Triclinic Bi2Sb4As3Se3 from first principles

This crystal was built from Bi2AsSe (R-3m) by replacing 66.7% of the Bi by Sb in an ordered pattern.

How was it computed?
Structure relaxed by PBEsol in a DFT program. Relaxed separately: the hybrid HSE06.

Computing times, on virtual CPUs of a shared AMD EPYC server
Method | k-points | One run
PBEsol | 7×7×6 | 2.8 min on 2 CPUs
r2SCAN | 7×7×6 | 69 s on 4 CPUs
HSE06 | 7×7×6 | 1.8 min on 16 CPUs
HSE12 | 7×7×6 | 2.3 min on 16 CPUs
One run is the wall time to compute the 12-atom cell from scratch, at fixed geometry with those k-points, plus any analysis of its bands, orbitals and charges, which differs between methods.

A machine-learned potential finds that this structure, once disturbed, distorts and gains at least 6 meV per atom. HSE06 tends to make a metal's bands too wide and its moments too large, so a GGA is often nearer to measurement. The density of states is a broadened average over interpolated bands, and can be 20% or more from the value at the Fermi level itself. The k-mesh alone changes the proportions of a cell here by 9.1%, so axial ratios and single lattice constants are uncertain by about that much. The k-mesh alone can make changes of about 3% in the density of states, so its trend here is hardly resolved.

Where are the atoms?
The crystal is triclinic (P-1). Its primitive cell in extended XYZ format, in Å:
12
Lattice="-6.2817 -3.6552 0.1805 6.053 -3.2719 -0.0962 1.9254 1.1355 7.0753" pbc="T T T"
As -0.081 -0.099 0.046
As 3.948 -2.165 7.025
As -2.17 -3.527 0.088
Se -2.122 -1.24 3.53
Se -0.293 -4.679 3.722
Se 1.933 -1.132 3.536
Sb -2.343 -3.52 5.529
Sb -0.107 -0.083 5.429
Sb 3.973 -2.182 1.642
Sb -0.072 -2.4 1.723
Bi 1.838 -3.519 5.415
Bi 1.8 -5.672 1.74

What does the calculation predict?
Property | PBEsol | HSE06
Formation energy (eV/atom) | −0.057 | 0.020
Volume per atom (Å³) | 25.36 | 26.03
Density of states within 0.4 eV of E_F (states/eV per atom) | 0.46 | 0.38

It has no band gap in PBEsol, and the states at the Fermi level are mainly Sb p and Bi p. It has none in HSE06 or HSE12 either.

What is known of its stability?
At 0 K, PBEsol finds no imaginary vibration at the zone centre, though r2SCAN in a DFT program finds it unstable, with imaginary vibration at the zone centre (down to 48i cm⁻¹).